Crystal record: Mg3Sn3Se4Te2 (C2/m)

This crystal was built from Pb3Sn3Se4Te2 (C2/m; itself made from PbSe by substitution) by replacing Pb by Hg, then replacing Hg by Mg.

How was it computed?
We optimised the atoms and lattice with plane-wave r2SCAN in VASP, keeping the symmetry. For comparison we relaxed it with PBEsol (VASP) and the machine-learned potential SevenNet-0.

Computing times, on virtual CPUs of a shared Intel Xeon server
Method | k-points | One run
r2SCAN (VASP) | 6×6×4 | not given
r2SCAN (GPAW) | 6×6×4 | 11 min on 8 CPUs
PBEsol (VASP) | 6×6×4 | not given
rMS-RPBEl (VASP) | 6×6×4 | not given
HSE06 (VASP) | 6×6×4 | not given
SevenNet-0 | n/a | under 1 s on 1 CPU
One run is the wall time to compute the 12-atom cell from scratch, at fixed geometry with those k-points, plus any analysis of its bands, orbitals and charges, which differs between methods. HSE06 (VASP) takes its exact exchange from every second k-point along each axis.

A machine-learned potential finds that this structure, once disturbed, distorts and gains at least 30 meV per atom. The density of states is a broadened average over interpolated bands, and can be 20% or more from the value at the Fermi level itself.

Where are the atoms?
The crystal is monoclinic (C2/m). Its primitive cell in extended XYZ format, in Å:
12
Lattice="-2.9957 -2.025 6.2288 2.9957 -2.025 6.2288 0 8.3632 0.1167" pbc="T T T"
Se 0 2.165 2.162
Se 0 2.148 10.412
Se 0 -2.025 6.229
Se 0 2.157 6.287
Sn 0 4.221 8.331
Sn 0 0.092 4.243
Sn 0 4.182 0.058
Te 0 6.32 2.206
Te 0 -2.007 10.368
Mg 0 0.22 8.31
Mg 0 4.093 4.264
Mg 0 0 0

What is known of its stability?
At 0 K, SevenNet-0 finds it unstable, with imaginary vibration at the zone centre (down to 62i cm⁻¹).

What does the calculation predict?
Formation energy (eV/atom): r2SCAN gives −0.722, PBEsol gives −0.665, SevenNet-0 gives −0.647
Volume per atom (Å³): r2SCAN gives 26.13, PBEsol gives 25.47, SevenNet-0 gives 26.65
Density of states within 0.4 eV of E_F (states/eV per atom): r2SCAN gives 0.06, PBEsol gives 0.10

It has no band gap in r2SCAN. It has none in HSE06 either.